Relaxed structures: TaNbCN

In TaNbCN, every Ta atom was replaced by V, Cr or Hf. Each began in the structure of TaNbCN, and the atoms and the lattice relaxed within its symmetry.

TaNbCN (R3m), relaxed in PBEsol (VASP):
{"group": "R3m", "cell": {"a": 3.127, "c": 15.356}, "sites": [["C", "3a", 0, 0, 0.5012], ["N", "3a", 0, 0, 0.9978], ["Nb", "3a", 0, 0, 0.7566], ["Ta", "3a", 0, 0, 0.2444]]}

VNbCN (R3m), relaxed in PBEsol (VASP):
{"group": "R3m", "cell": {"a": 3.032, "c": 14.75}, "sites": [["C", "3a", 0, 0, 0.5066], ["N", "3a", 0, 0, 0.9974], ["Nb", "3a", 0, 0, 0.7538], ["V", "3a", 0, 0, 0.2422]]}

HfNbCN (R3m), relaxed in PBEsol (VASP):
{"group": "R3m", "cell": {"a": 3.164, "c": 15.574}, "sites": [["C", "3a", 0, 0, 0.5013], ["Hf", "3a", 0, 0, 0.7515], ["N", "3a", 0, 0, 0.9997], ["Nb", "3a", 0, 0, 0.2475]]}

VNbCN (R3m), held on the lattice of TaNbCN, relaxed in PBEsol (VASP):
{"group": "R3m", "cell": {"a": 3.127, "c": 15.356}, "sites": [["C", "3a", 0, 0, 0.5059], ["N", "3a", 0, 0, 0.0005], ["Nb", "3a", 0, 0, 0.7543], ["V", "3a", 0, 0, 0.2393]]}
